Relaxed structures: PbO

In PbO, a fraction x of the Pb atoms was replaced by Sr. Every composition used one cell of 16 atoms with 8 of these sites, and the atoms and the lattice relaxed.

Sr3Pb5O8 (Cm), relaxed in rev-vdW-DF2 (VASP):
{"group": "Cm", "cell": {"a": 10.482, "b": 10.172, "c": 7.48, "beta": 133.94}, "sites": [["O", "2a", 0.165, 0.5, 0.2431], ["O", "2a", 0.1684, 0.5, 0.7674], ["O", "2a", 0.1795, 0, 0.2484], ["O", "2a", 0.1867, 0, 0.7936], ["O", "4b", 0.33, 0.2454, 0.1592], ["O", "4b", 0.418, 0.2513, 0.828], ["Pb", "2a", 0.3802, 0.5, 0.2167], ["Pb", "4b", 0.1577, 0.2418, 0.2467], ["Pb", "4b", 0.1595, 0.2407, 0.745], ["Sr", "2a", 0.4104, 0, 0.7533], ["Sr", "2a", 0.418, 0, 0.2542], ["Sr", "2a", 0.4199, 0.5, 0.7654]]}

Sr5Pb3O8 (Imm2), relaxed in rev-vdW-DF2 (VASP):
{"group": "Imm2", "cell": {"a": 7.419, "b": 10.316, "c": 7.323}, "sites": [["O", "4c", 0.2165, 0.5, 0.0067], ["O", "4c", 0.2245, 0, 0.0194], ["O", "4d", 0, 0.2498, 0.2446], ["O", "4d", 0, 0.2541, 0.7438], ["Pb", "2a", 0, 0, 0.2502], ["Pb", "2a", 0, 0, 0.7572], ["Pb", "2b", 0, 0.5, 0.2365], ["Sr", "2b", 0, 0.5, 0.7405], ["Sr", "8e", 0.2483, 0.2515, 0.9966]]}

Sr7PbO8 (Fm-3m), relaxed in rev-vdW-DF2 (VASP):
{"group": "Fm-3m", "cell": {"a": 10.341}, "sites": [["O", "8c", 0.25, 0.25, 0.25], ["O", "24e", 0, 0, 0.2545], ["Pb", "4a", 0, 0, 0], ["Sr", "4b", 0, 0, 0.5], ["Sr", "24d", 0, 0.25, 0.25]]}
